Relaxed structures: Sc2S3

A uniaxial stress strained Sc2S3 along [010]. Positive strain is tensile. The atoms and the rest of the lattice relaxed, so that the only stress is the imposed one.

Sc2S3 (C2/m), relaxed in PBE (Quantum ESPRESSO):
{"group": "C2/m", "cell": {"a": 6.409, "b": 11.085, "c": 6.387, "beta": 109.52}, "sites": [["S", "4i", 0.2383, 0.5, 0.7447], ["S", "8j", 0.2487, 0.3379, 0.2593], ["Sc", "2b", 0, 0.5, 0], ["Sc", "2c", 0, 0, 0.5], ["Sc", "4h", 0, 0.333, 0.5]]}

Sc2S3 (C2/m), -1% uniaxial strain along [010], relaxed in PBE (Quantum ESPRESSO):
{"group": "C2/m", "cell": {"a": 6.42, "b": 10.975, "c": 6.401, "beta": 109.41}, "sites": [["S", "4i", 0.2387, 0.5, 0.7452], ["S", "8j", 0.2484, 0.3374, 0.2591], ["Sc", "2b", 0, 0.5, 0], ["Sc", "2c", 0, 0, 0.5], ["Sc", "4h", 0, 0.333, 0.5]]}

Sc2S3 (C2/m), -0.5% uniaxial strain along [010], relaxed in PBE (Quantum ESPRESSO):
{"group": "C2/m", "cell": {"a": 6.414, "b": 11.03, "c": 6.394, "beta": 109.47}, "sites": [["S", "4i", 0.2385, 0.5, 0.745], ["S", "8j", 0.2486, 0.3376, 0.2592], ["Sc", "2b", 0, 0.5, 0], ["Sc", "2c", 0, 0, 0.5], ["Sc", "4h", 0, 0.333, 0.5]]}

Sc2S3 (C2/m), +0.5% uniaxial strain along [010], relaxed in PBE (Quantum ESPRESSO):
{"group": "C2/m", "cell": {"a": 6.403, "b": 11.141, "c": 6.381, "beta": 109.57}, "sites": [["S", "4i", 0.238, 0.5, 0.7444], ["S", "8j", 0.2488, 0.3382, 0.2595], ["Sc", "2b", 0, 0.5, 0], ["Sc", "2c", 0, 0, 0.5], ["Sc", "4h", 0, 0.333, 0.5]]}

Sc2S3 (C2/m), +1% uniaxial strain along [010], relaxed in PBE (Quantum ESPRESSO):
{"group": "C2/m", "cell": {"a": 6.397, "b": 11.196, "c": 6.374, "beta": 109.62}, "sites": [["S", "4i", 0.2378, 0.5, 0.7442], ["S", "8j", 0.249, 0.3384, 0.2596], ["Sc", "2b", 0, 0.5, 0], ["Sc", "2c", 0, 0, 0.5], ["Sc", "4h", 0, 0.3331, 0.5]]}

Sc2S3 (C2/m), +1% uniaxial strain along [010], other dimensions held, relaxed in PBE (Quantum ESPRESSO):
{"group": "C2/m", "cell": {"a": 6.409, "b": 11.196, "c": 6.388, "beta": 109.52}, "sites": [["S", "4i", 0.237, 0.5, 0.7437], ["S", "8j", 0.2491, 0.3386, 0.2601], ["Sc", "2b", 0, 0.5, 0], ["Sc", "2c", 0, 0, 0.5], ["Sc", "4h", 0, 0.3331, 0.5]]}
